Relaxed structures: GeTe

Films of GeTe with (11-20) faces were cut to different thicknesses. Each has the bulk's composition, and bare surfaces. The in-plane lattice was held at the bulk's, and all atoms relaxed.

The (11-20) surface of GeTe (R3m), 6.3 Å film, relaxed in PBE (GPAW):
6
Lattice="6.0698 -0.0001 0 -0.2061 4.3594 0 0 0 17.2187" pbc="T T F"
Te 5.713 2.342 6.57
Ge 3.146 2.23 6.708
Te 2.876 0.035 8.609
Ge 5.9 0.089 8.609
Ge 3.146 2.23 10.511
Te 5.713 2.342 10.648

The (11-20) surface of GeTe (R3m), 10.5 Å film, relaxed in PBE (GPAW):
10
Lattice="6.0698 -0.0001 0 -0.2061 4.3594 0 0 0 21.4374" pbc="T T F"
Te 5.73 2.327 6.547
Ge 3.073 2.253 6.741
Ge 6.003 0.053 8.464
Te 2.874 0.065 8.58
Ge 3.117 2.238 10.719
Te 5.748 2.36 10.719
Te 2.874 0.065 12.857
Ge 6.003 0.053 12.974
Ge 3.073 2.253 14.696
Te 5.73 2.327 14.891
